Relaxed structures from a DFT study of interstitial P in CdS (F-43m)

They can include metastable forms and reference structures, such as a clean host or a free molecule. Learned potentials proposed many of the starting structures, and made any amorphous part.

A periodic cell (Cd27PS27, charge +1), relaxed in HSE06:
55
Lattice="-8.8163 0 8.8163 0 8.8163 8.8163 -8.8163 8.8163 0" pbc="T T T"
Cd -3.003 5.822 3.01
S -9.988 10.115 4.228
S -7.332 7.295 4.338
S -4.649 4.263 4.568
Cd -8.702 8.696 5.902
Cd -2.975 8.813 5.89
Cd -5.879 11.741 5.87
Cd -10.451 11.792 5.9
Cd -6.06 5.938 5.999
P -3.953 3.56 6.502
S -13.495 10.436 7.186
S -4.413 7.295 7.335
S -10.368 7.397 7.315
S -7.542 4.442 7.388
S -7.298 10.22 7.362
S -9.683 13.464 7.564
Cd -11.74 14.544 8.658
Cd -14.647 5.876 8.819
Cd -5.853 8.741 8.841
Cd -0.032 8.776 8.794
Cd -11.815 8.901 8.751
Cd -2.971 11.73 8.804
Cd -6.051 3.05 8.861
Cd -8.989 5.929 8.867
Cd -8.585 11.69 8.992
S -16.145 10.21 10.239
S -10.335 10.314 10.22
S -13.228 13.193 10.236
S -10.309 16.073 10.203
S -10.372 4.371 10.336
S -13.174 7.349 10.292
S -7.406 7.319 10.284
S -4.388 10.216 10.296
S -7.193 13.234 10.402
Cd -8.693 2.974 11.613
Cd -5.845 5.888 11.687
Cd -8.976 8.747 11.692
Cd -11.792 11.771 11.749
Cd -8.846 14.677 11.706
Cd -11.7 17.57 11.695
Cd -14.674 8.82 11.752
Cd -5.94 11.541 11.75
S -7.531 10.226 13.172
S -13.222 10.268 13.219
S -16.113 13.217 13.176
S -10.319 13.227 13.196
S -13.205 16.157 13.173
S -10.332 7.272 13.261
Cd -5.943 8.81 14.482
Cd -8.563 6.072 14.617
Cd -8.908 11.76 14.691
Cd -11.787 14.683 14.673
S -10.314 10.249 16.17
S -13.228 13.198 16.151
S -16.002 16.267 16.189

A periodic cell (Cd27PS27, charge +1), relaxed in DD-RSH-CAM:
55
Lattice="-8.8163 0 8.8163 0 8.8163 8.8163 -8.8163 8.8163 0" pbc="T T T"
Cd -3.011 5.816 3.017
S -9.991 10.114 4.227
S -7.326 7.289 4.337
S -4.645 4.252 4.578
Cd -8.704 8.688 5.895
Cd -2.975 8.813 5.889
Cd -5.882 11.741 5.869
Cd -10.42 11.802 5.906
Cd -6.056 5.929 6.002
P -3.94 3.56 6.5
S -13.489 10.446 7.174
S -4.415 7.297 7.334
S -10.373 7.401 7.316
S -7.549 4.444 7.39
S -7.308 10.221 7.359
S -9.67 13.476 7.576
Cd -11.823 8.909 8.743
Cd -11.743 14.543 8.658
Cd -14.644 5.877 8.822
Cd -5.858 8.742 8.838
Cd -0.031 8.774 8.794
Cd -2.973 11.729 8.805
Cd -6.046 3.054 8.852
Cd -8.996 5.931 8.87
Cd -8.58 11.693 9.001
S -16.139 10.209 10.232
S -10.338 10.316 10.217
S -13.229 13.194 10.238
S -10.31 16.072 10.201
S -10.377 4.371 10.34
S -7.41 7.319 10.285
S -13.168 7.351 10.291
S -4.389 10.213 10.293
S -7.183 13.236 10.409
Cd -8.694 2.966 11.605
Cd -5.851 5.884 11.689
Cd -8.986 8.744 11.689
Cd -8.846 14.676 11.705
Cd -11.7 17.567 11.694
Cd -14.673 8.818 11.75
Cd -5.937 11.534 11.755
Cd -11.792 11.77 11.75
S -7.539 10.224 13.169
S -13.223 10.269 13.219
S -16.124 13.214 13.177
S -10.319 13.229 13.195
S -13.207 16.155 13.17
S -10.336 7.268 13.263
Cd -5.941 8.815 14.477
Cd -8.558 6.082 14.622
Cd -8.91 11.759 14.691
Cd -11.788 14.683 14.673
S -10.315 10.249 16.171
S -13.23 13.198 16.15
S -15.992 16.276 16.191

A periodic cell (Cd27PS27, charge +2, atomic moments summing to 0.5 μB), relaxed in r2SCAN:
55
Lattice="-8.8163 0 8.8163 0 8.8163 8.8163 -8.8163 8.8163 0" pbc="T T T"
Cd -5.564 5.783 0.407
Cd -5.833 3.066 2.925
Cd -8.811 5.949 2.958
Cd -5.72 8.689 3.003
Cd -0.216 3.166 3.186
S -4.312 4.424 4.427
S -7.298 7.346 4.408
S -10.233 10.212 4.389
Cd -5.743 0.308 5.583
Cd -8.832 3.071 5.831
Cd -11.634 11.78 5.847
Cd -5.818 5.885 5.875
Cd -11.74 5.96 5.884
Cd -8.729 8.813 5.909
Cd -5.871 11.768 5.928
Cd -8.828 14.626 5.864
S -7.311 4.415 7.331
S -10.224 7.35 7.335
S -4.401 7.391 7.34
S -13.081 10.279 7.269
S -7.327 10.314 7.369
S -10.249 13.245 7.379
P -15.357 8.105 8.429
Cd -5.779 2.935 8.643
Cd -11.909 3.118 8.827
Cd -3.033 5.838 8.784
Cd -8.731 5.931 8.798
Cd -11.639 8.834 8.804
Cd -5.849 8.865 8.825
Cd -0.785 9.019 8.795
Cd -8.777 11.774 8.832
S -15.956 9.659 9.731
S -10.208 4.397 10.227
S -7.344 7.419 10.283
S -10.271 10.35 10.288
S -4.407 10.354 10.297
S -13.308 13.184 10.254
S -7.364 13.288 10.303
S -10.416 16.118 10.32
S -12.872 7.358 10.477
Cd -5.895 5.931 11.689
Cd -8.815 8.885 11.741
Cd -11.752 11.814 11.725
Cd -3.023 8.841 11.769
Cd -11.508 5.825 11.898
S -7.388 10.464 13.128
S -13.275 10.368 13.169
S -16.111 13.248 13.232
S -10.332 13.31 13.188
S -13.275 16.165 13.225
S -10.193 7.425 13.294
Cd -11.839 8.853 14.603
S -7.919 8.055 15.736
S -10.551 10.57 16.002
S -13.321 13.388 16.142

A periodic cell (Cd27PS27, atomic moments summing to 0.6 μB), relaxed in r2SCAN:
55
Lattice="-8.8163 0 8.8163 0 8.8163 8.8163 -8.8163 8.8163 0" pbc="T T T"
Cd -2.987 5.885 2.906
Cd -5.791 8.703 3.091
Cd -0.309 2.91 3.175
S -4.469 4.418 4.377
S -7.427 7.318 4.436
S -10.516 10.17 4.574
Cd -5.905 5.911 5.847
Cd -3.029 3.006 5.893
Cd -8.895 8.781 5.922
Cd -5.914 11.722 5.853
S -13.235 10.196 7.24
S -7.401 4.43 7.274
S -4.431 7.361 7.308
S -7.394 10.259 7.338
S -10.305 13.234 7.312
S -10.337 7.269 7.388
Cd -5.573 3.216 8.433
Cd -2.836 6.028 8.745
Cd -11.806 8.803 8.804
Cd -5.913 8.803 8.797
Cd -2.941 11.708 8.807
Cd -8.865 11.752 8.787
Cd -5.897 14.644 8.779
Cd -8.848 5.83 8.853
S -13.061 13.382 10.2
S -10.339 4.372 10.313
S -13.285 7.321 10.261
S -7.366 7.307 10.272
S -10.336 10.269 10.253
S -4.435 10.253 10.271
S -7.39 13.214 10.258
S -10.26 16.222 10.268
S -15.053 11.062 10.627
P -16.754 9.914 10.697
Cd -5.929 5.753 11.681
Cd -8.853 8.803 11.698
Cd -3.007 8.755 11.74
Cd -11.821 11.759 11.707
Cd -5.908 11.751 11.705
Cd -8.869 14.697 11.714
S -10.305 7.322 13.185
S -7.372 10.261 13.166
S -16.223 13.152 13.202
S -10.319 13.209 13.187
S -13.27 16.039 13.164
S -13.158 10.262 13.3
Cd -8.838 5.844 14.623
Cd -5.888 8.765 14.557
Cd -8.84 11.746 14.613
Cd -11.698 8.798 14.714
Cd -11.787 14.656 14.687
S -10.249 10.284 16.143
S -16.126 16.081 16.052
S -13.239 13.158 16.158
Cd -8.721 8.752 17.462
